Nb8CN7 (P-3m1)

Nb8CN7 was modelled from NbN (P63/mmc) by replacing 12.5% of the N by C in an ordered pattern.

Method
VASP relaxed the cell in PBE, with PBE PAW potentials (C, N, Nb_sv), a 520 eV cutoff, Gaussian smearing of 0.1 eV. A copy was also relaxed with the machine-learned potential SevenNet-0.

Computing times, on virtual CPUs of a shared server
Method | k-points | One run
PBE (VASP) | 5×6×6 | 3.1 min on 2 CPUs
SevenNet-0 | n/a | under 1 s on 1 CPU
One run is the wall time to compute the 16-atom cell from scratch, at fixed geometry with those k-points, plus any analysis of its bands, orbitals and charges, which differs between methods.

The density of states is a broadened average over interpolated bands, and can be 20% or more from the value at the Fermi level itself. The formation energy's elemental references include diamond-cubic C.

Structure
data_Nb8CN7
_symmetry_space_group_name_H-M 'P-3m1'
_symmetry_Int_Tables_number 164
_cell_length_a 5.994
_cell_length_b 5.994
_cell_length_c 5.533
_cell_angle_alpha 90
_cell_angle_beta 90
_cell_angle_gamma 120
loop_
_atom_site_label
_atom_site_fract_x
_atom_site_fract_y
_atom_site_fract_z
C1 0 0 0.5
N1 0 0.5 0.5
N2 0 0 0
N3 0 0.5 0
Nb1 0.3327 0.1664 0.252
Nb2 0.3333 0.6667 0.2484

Stability
At 0 K, SevenNet-0 finds it unstable, with imaginary vibration at the zone centre (down to 96i cm⁻¹). Its PBE energy of mixing from NbN and NbC in the P63/mmc structure is −14 meV/atom.

Properties
Method | Formation energy (eV/atom) | Volume per atom (Å³) | Bulk modulus (GPa) | Density of states within 0.4 eV of E_F (states/eV per atom)
PBE | −1.088 | 10.76 | n/a | 0.27
SevenNet-0 | −0.948 | 11.01 | 307 | n/a

It has no band gap in PBE, and the states at the Fermi level are mainly Nb d.